Relaxed structures from a DFT study of GaAs (F-43m) with C on 1.56% of the As sites (3.4×10²⁰ cm⁻³); periodic array of neutral dopants, at the undoped r2SCAN lattice

They can include metastable forms, forms that only their symmetry keeps from distorting, and reference structures, such as a clean host or a free molecule. Many lattices were held, and may come from another functional.

A doped cell (63 As, 1 C and 64 Ga atoms), relaxed in r2SCAN on the undoped crystal's lattice:
128
Lattice="0 11.336 11.336 11.336 0 11.336 11.336 11.336 0" pbc="T T T"
Ga 2.8 2.823 0.034
Ga 5.669 5.667 0.001
Ga 8.513 8.536 0.034
Ga 11.341 11.331 0.027
As 4.246 4.248 1.42
As 7.088 7.09 1.42
As 1.353 1.432 1.481
As 9.904 9.983 1.481
Ga 5.662 2.828 2.84
Ga 2.8 5.634 2.845
Ga 8.508 5.674 2.84
Ga 5.702 8.536 2.845
Ga 11.341 8.529 2.829
Ga 14.143 11.331 2.829
Ga 8.733 11.567 3.065
Ga 11.105 13.939 3.065
As 1.353 4.187 4.236
As 4.251 7.085 4.242
As 7.149 9.983 4.236
As 4.234 1.417 4.251
As 7.084 4.252 4.25
As 9.919 7.102 4.251
As 12.688 9.983 4.266
C 9.919 12.753 4.251
Ga 11.105 11.567 5.437
Ga 8.733 13.939 5.437
Ga 5.662 0.006 5.662
Ga 8.501 2.835 5.669
Ga 5.665 5.671 5.668
Ga 11.33 5.674 5.662
Ga 2.837 8.499 5.668
Ga 8.497 8.529 5.673
Ga 14.136 8.536 5.657
Ga 5.695 11.331 5.673
Ga 14.143 14.175 5.673
Ga 11.341 16.977 5.673
As 9.934 9.983 7.021
As 12.688 12.738 7.021
As 7.149 12.768 7.021
As 9.904 15.522 7.021
As 7.084 1.416 7.086
As 4.248 4.248 7.082
As 9.92 4.252 7.086
As 1.414 7.082 7.082
As 7.088 7.088 7.082
As 12.75 7.09 7.082
As 4.254 9.922 7.082
As 15.582 9.922 7.082
Ga 8.508 0.006 8.508
Ga 11.33 2.828 8.508
Ga 2.833 5.667 8.501
Ga 8.502 5.671 8.505
Ga 14.169 5.667 8.501
Ga 5.669 8.503 8.501
Ga 11.325 8.536 8.468
Ga 17.005 8.503 8.501
Ga 2.837 11.336 8.505
Ga 8.497 11.331 8.475
Ga 14.136 11.347 8.468
Ga 5.702 14.159 8.468
Ga 11.341 14.175 8.475
Ga 17.001 14.17 8.505
Ga 8.513 16.97 8.468
Ga 11.336 19.835 8.505
As 9.919 1.417 9.936
As 7.088 4.248 9.922
As 12.75 4.248 9.924
As 4.251 7.085 9.919
As 9.928 7.085 9.919
As 15.587 7.085 9.919
As 1.414 9.922 9.922
As 7.088 9.922 9.916
As 12.75 9.922 9.914
As 18.424 9.922 9.924
As 15.587 12.744 9.919
As 4.251 12.762 9.919
As 9.919 12.753 9.902
As 7.088 15.584 9.914
As 12.75 15.584 9.916
As 9.91 18.421 9.919
Ga 5.669 5.667 11.337
Ga 2.833 8.503 11.337
Ga 8.502 8.499 11.333
Ga 14.169 8.503 11.337
Ga 5.665 11.336 11.333
Ga 11.33 11.342 11.33
Ga 8.508 14.164 11.33
Ga 14.173 14.17 11.333
Ga 11.336 17.007 11.333
Ga 11.325 5.634 11.37
Ga 17.038 11.347 11.37
Ga 19.833 14.175 11.363
As 9.934 4.187 12.817
As 7.088 7.082 12.756
As 12.75 7.08 12.756
As 4.248 9.922 12.756
As 9.92 9.918 12.752
As 15.592 9.922 12.756
As 18.485 12.738 12.817
As 7.084 12.754 12.752
As 12.754 12.752 12.752
As 9.918 15.588 12.752
As 15.59 15.584 12.756
As 12.75 18.424 12.756
Ga 11.33 8.496 14.176
Ga 8.501 11.335 14.169
Ga 14.176 11.342 14.176
Ga 11.337 14.171 14.169
Ga 17.03 14.175 14.165
Ga 14.173 17.007 14.17
Ga 19.833 16.977 14.165
Ga 17.001 19.835 14.17
As 9.919 7.068 15.587
As 7.084 9.918 15.588
As 12.754 9.918 15.586
As 9.919 12.753 15.587
As 15.604 12.753 15.587
As 18.485 15.522 15.602
As 12.754 15.588 15.588
As 15.587 18.421 15.596
Ga 8.508 8.496 16.998
Ga 11.337 11.335 17.005
Ga 14.176 14.164 16.998
Ga 17.038 16.97 16.993
As 9.918 9.918 18.422
As 12.754 12.754 18.422
As 15.592 15.584 18.418
As 18.424 18.416 18.418
